GaSr2VO6 (P4/mmm)

This crystal was built from ScPb2VO6 (P4/mmm; itself made from PbZrO3 by substitution) by replacing Pb by Sr, then replacing Sc by Ga.

PBE: plane-wave DFT (VASP), gave the structure
PET-MAD-S 1.6: machine-learned potential, relaxed for itself

Computing times, on virtual CPUs of a shared server
Method | k-points | One run
PBE (VASP) | 8×8×4 | 4 min on 1 CPU
TPSS (VASP) | 8×8×4 | 8.4 min on 1 CPU
PET-MAD-S 1.6 | n/a | under 1 s on 1 CPU
One run is the wall time to compute the 10-atom cell from scratch, at fixed geometry with those k-points, plus any analysis of its bands, orbitals and charges, which differs between methods.

A machine-learned potential finds that this structure, once disturbed, distorts and gains at least 28 meV per atom. The density of states is a broadened average over interpolated bands, and can be 20% or more from the value at the Fermi level itself.

data_GaSr2VO6
_symmetry_space_group_name_H-M 'P4/mmm'
_symmetry_Int_Tables_number 123
_cell_length_a 3.888
_cell_length_b 3.888
_cell_length_c 7.879
_cell_angle_alpha 90
_cell_angle_beta 90
_cell_angle_gamma 90
loop_
_atom_site_label
_atom_site_fract_x
_atom_site_fract_y
_atom_site_fract_z
O1 0 0 0.2323
O2 0 0.5 0
O3 0 0.5 0.5
Ga1 0 0 0.5
V1 0 0 0
Sr1 0.5 0.5 0.2641

Formation energy (eV/atom): PBE gives −2.498
Volume per atom (Å³): PBE gives 11.91, PET-MAD-S 1.6 gives 11.49
Bulk modulus (GPa): PET-MAD-S 1.6 gives 171
Density of states at E_F (states/eV per atom): PBE gives 0.09

It has no band gap in PBE, and the states at the Fermi level are mainly O p and V d.

At 0 K, PET-MAD-S 1.6 finds it unstable, with imaginary vibration at the zone centre (down to 339i cm⁻¹).